Relaxed structures: Al2Cu

The amount of Ir in Al2Cu was varied, by putting it in place of one Cu atom in cells of 48, 24 and 12 atoms. In each cell the atoms and the lattice relaxed.

Al2Cu (I4/mcm), relaxed in OFR2 (VASP):
{"group": "I4/mcm", "cell": {"a": 5.981, "c": 4.804}, "sites": [["Al", "8h", 0.159, 0.341, 0.5], ["Cu", "4a", 0, 0, 0.25]]}

Ir substituting for Cu in Al2Cu (I4/mcm), 6.25% Ir, relaxed in r2SCAN (our DFT code):
{"group": "I422", "cell": {"a": 12.044, "c": 9.588}, "sites": [["Al", "16k", 0.0787, 0.1706, 0.6247], ["Al", "16k", 0.0795, 0.3296, 0.3742], ["Al", "16k", 0.08, 0.3294, 0.8748], ["Al", "16k", 0.0807, 0.1719, 0.1234], ["Cu", "2a", 0, 0, 0], ["Cu", "4c", 0, 0.5, 0], ["Cu", "4d", 0, 0.5, 0.25], ["Cu", "4e", 0, 0, 0.2401], ["Cu", "8g", 0.2496, 0.2496, 0], ["Cu", "8j", 0.2498, 0.2502, 0.75], ["Ir", "2b", 0, 0, 0.5]]}

Ir substituting for Cu in Al2Cu (I4/mcm), 6.25% Ir, relaxed in PBEsol (our DFT code):
{"group": "I422", "cell": {"a": 12.046, "c": 9.616}, "sites": [["Al", "16k", 0.0785, 0.1706, 0.6246], ["Al", "16k", 0.0793, 0.3293, 0.3742], ["Al", "16k", 0.0799, 0.3293, 0.8748], ["Al", "16k", 0.0805, 0.172, 0.1235], ["Cu", "2a", 0, 0, 0], ["Cu", "4c", 0, 0.5, 0], ["Cu", "4d", 0, 0.5, 0.25], ["Cu", "4e", 0, 0, 0.2403], ["Cu", "8g", 0.2496, 0.2496, 0], ["Cu", "8j", 0.2497, 0.2503, 0.75], ["Ir", "2b", 0, 0, 0.5]]}

Ir substituting for Cu in Al2Cu (I4/mcm), 6.25% Ir, relaxed in HSE06 (our DFT code):
{"group": "I422", "cell": {"a": 12.14, "c": 9.665}, "sites": [["Al", "16k", 0.0778, 0.1696, 0.6231], ["Al", "16k", 0.0784, 0.3284, 0.3739], ["Al", "16k", 0.0798, 0.3288, 0.8746], ["Al", "16k", 0.0805, 0.1727, 0.1232], ["Cu", "2a", 0, 0, 0], ["Cu", "4c", 0, 0.5, 0], ["Cu", "4d", 0, 0.5, 0.25], ["Cu", "4e", 0, 0, 0.24], ["Cu", "8g", 0.2496, 0.2496, 0], ["Cu", "8j", 0.2498, 0.2502, 0.75], ["Ir", "2b", 0, 0, 0.5]]}

Ir substituting for Cu in Al2Cu (I4/mcm), 12.5% Ir, relaxed in r2SCAN (our DFT code):
{"group": "I422", "cell": {"a": 8.525, "c": 9.621}, "sites": [["Al", "16k", 0.0908, 0.2494, 0.8753], ["Al", "16k", 0.091, 0.2527, 0.3757], ["Cu", "2b", 0, 0, 0.5], ["Cu", "4c", 0, 0.5, 0], ["Cu", "4d", 0, 0.5, 0.25], ["Cu", "4e", 0, 0, 0.26], ["Ir", "2a", 0, 0, 0]]}

Ir substituting for Cu in Al2Cu (I4/mcm), 12.5% Ir, relaxed in PBEsol (our DFT code):
{"group": "I422", "cell": {"a": 8.525, "c": 9.644}, "sites": [["Al", "16k", 0.0909, 0.2493, 0.8753], ["Al", "16k", 0.0915, 0.2527, 0.3757], ["Cu", "2b", 0, 0, 0.5], ["Cu", "4c", 0, 0.5, 0], ["Cu", "4d", 0, 0.5, 0.25], ["Cu", "4e", 0, 0, 0.2599], ["Ir", "2a", 0, 0, 0]]}

Ir substituting for Cu in Al2Cu (I4/mcm), 12.5% Ir, relaxed in HSE06 (our DFT code):
{"group": "I422", "cell": {"a": 8.59, "c": 9.681}, "sites": [["Al", "16k", 0.091, 0.2474, 0.8767], ["Al", "16k", 0.0923, 0.2532, 0.3755], ["Cu", "2b", 0, 0, 0.5], ["Cu", "4c", 0, 0.5, 0], ["Cu", "4d", 0, 0.5, 0.25], ["Cu", "4e", 0, 0, 0.2602], ["Ir", "2a", 0, 0, 0]]}

Ir substituting for Cu in Al2Cu (I4/mcm), 25% Ir, relaxed in r2SCAN (our DFT code):
{"group": "P422", "cell": {"a": 6.014, "c": 4.895}, "sites": [["Al", "8p", 0.1623, 0.3399, 0.2473], ["Cu", "1b", 0, 0, 0.5], ["Cu", "1c", 0.5, 0.5, 0], ["Cu", "1d", 0.5, 0.5, 0.5], ["Ir", "1a", 0, 0, 0]]}

Ir substituting for Cu in Al2Cu (I4/mcm), 25% Ir, relaxed in PBEsol (our DFT code):
{"group": "P422", "cell": {"a": 6.012, "c": 4.906}, "sites": [["Al", "8p", 0.1618, 0.3403, 0.2472], ["Cu", "1b", 0, 0, 0.5], ["Cu", "1c", 0.5, 0.5, 0], ["Cu", "1d", 0.5, 0.5, 0.5], ["Ir", "1a", 0, 0, 0]]}

Ir substituting for Cu in Al2Cu (I4/mcm), 25% Ir, relaxed in LDA (Quantum ESPRESSO):
{"group": "P422", "cell": {"a": 5.956, "c": 4.868}, "sites": [["Al", "8p", 0.1623, 0.3408, 0.2478], ["Cu", "1b", 0, 0, 0.5], ["Cu", "1c", 0.5, 0.5, 0], ["Cu", "1d", 0.5, 0.5, 0.5], ["Ir", "1a", 0, 0, 0]]}

Ir substituting for Cu in Al2Cu (I4/mcm), 25% Ir, relaxed in OFR2 (VASP):
{"group": "P422", "cell": {"a": 6.005, "c": 4.885}, "sites": [["Al", "8p", 0.1618, 0.3408, 0.2475], ["Cu", "1b", 0, 0, 0.5], ["Cu", "1c", 0.5, 0.5, 0], ["Cu", "1d", 0.5, 0.5, 0.5], ["Ir", "1a", 0, 0, 0]]}

Ir substituting for Cu in Al2Cu (I4/mcm), 25% Ir, relaxed in r2SCAN+SOC (our DFT code):
{"group": "P422", "cell": {"a": 6.015, "c": 4.892}, "sites": [["Al", "8p", 0.1623, 0.3399, 0.2471], ["Cu", "1b", 0, 0, 0.5], ["Cu", "1c", 0.5, 0.5, 0], ["Cu", "1d", 0.5, 0.5, 0.5], ["Ir", "1a", 0, 0, 0]]}

Ir substituting for Cu in Al2Cu (I4/mcm), 25% Ir, relaxed in HSE06 (our DFT code):
{"group": "P422", "cell": {"a": 6.05, "c": 4.924}, "sites": [["Al", "8p", 0.1605, 0.3386, 0.2447], ["Cu", "1b", 0, 0, 0.5], ["Cu", "1c", 0.5, 0.5, 0], ["Cu", "1d", 0.5, 0.5, 0.5], ["Ir", "1a", 0, 0, 0]]}
